Relaxed structures: Ta2NiSi2

Films of Ta2NiSi2 were cut with (001) or (100) faces. Each has the bulk's composition, and bare surfaces. Indices refer to the conventional cell of the ordered crystal (C2/m). The in-plane lattice was held at the bulk's, and all atoms relaxed.

Ta2NiSi2 (C2/m), relaxed in PBEsol (VASP):
{"group": "C2/m", "cell": {"a": 9.443, "b": 3.682, "c": 9.034, "beta": 117.88}, "sites": [["Ni", "4i", 0.209, 0.5, 0.8455], ["Si", "4i", 0.025, 0.5, 0.3851], ["Si", "4i", 0.1469, 0.5, 0.0631], ["Ta", "4i", 0.0147, 0, 0.1778], ["Ta", "4i", 0.1932, 0, 0.603]]}

The (001) surface of Ta2NiSi2 (C2/m), 8.0 Å film, relaxed in r2SCAN (VASP):
10
Lattice="3.6853 0 0 -1.8427 4.742 0 0 0 19.3419" pbc="T T F"
Si 1.843 2.671 6.412
Ta 0 0.739 6.683
Ta 0 3.617 8.107
Ni 1.843 1.61 8.522
Si 0 0.577 9.204
Si 1.843 3.166 10.138
Ni 0 2.133 10.82
Ta 1.843 0.126 11.235
Ta 1.843 3.004 12.659
Si 0 1.072 12.93

The (001) surface of Ta2NiSi2 (C2/m), 8.0 Å film, relaxed in PBEsol (VASP):
10
Lattice="3.6822 0 0 -1.8411 4.7217 0 0 0 19.3419" pbc="T T F"
Si 1.841 2.676 6.41
Ta 0 0.743 6.687
Ta 0 3.607 8.112
Ni 1.841 1.602 8.498
Si 0 0.585 9.21
Si 1.841 3.142 10.132
Ni 0 2.124 10.844
Ta 1.841 0.12 11.23
Ta 1.841 2.984 12.655
Si 0 1.051 12.932

The (100) surface of Ta2NiSi2 (C2/m), 8.3 Å film, relaxed in r2SCAN (VASP):
20
Lattice="9.0712 0 0 0 3.6853 0 0 0 20.6646" pbc="T T F"
Ni 8.949 0 6.538
Ta 7.098 1.843 6.857
Si 2.117 0 7.011
Si 5.578 0 7.826
Ta 3.733 1.843 8.142
Ta 0.649 1.843 8.322
Si 7.899 0 8.518
Si 2.296 0 9.478
Ta 6.694 1.843 9.844
Ni 4.574 0 9.947
Ni 2.076 1.843 10.718
Ta 9.028 0 10.821
Si 4.355 1.843 11.186
Si 7.823 1.843 12.147
Ta 6.001 0 12.343
Ta 2.918 0 12.522
Si 1.072 1.843 12.839
Si 4.533 1.843 13.654
Ta 8.623 0 13.807
Ni 6.772 1.843 14.126

The (100) surface of Ta2NiSi2 (C2/m), 8.3 Å film, relaxed in PBEsol (VASP):
20
Lattice="9.0344 0 0 0 3.6822 0 0 0 20.6646" pbc="T T F"
Ni 8.93 0 6.554
Ta 7.085 1.841 6.871
Si 2.135 0 7.021
Si 5.552 0 7.811
Ta 3.726 1.841 8.166
Ta 0.655 1.841 8.326
Si 7.873 0 8.529
Si 2.294 0 9.493
Ta 6.663 1.841 9.839
Ni 4.579 0 9.948
Ni 2.045 1.841 10.717
Ta 8.995 0 10.826
Si 4.33 1.841 11.172
Si 7.785 1.841 12.135
Ta 5.968 0 12.339
Ta 2.898 0 12.499
Si 1.072 1.841 12.854
Si 4.489 1.841 13.644
Ta 8.573 0 13.794
Ni 6.728 1.841 14.11
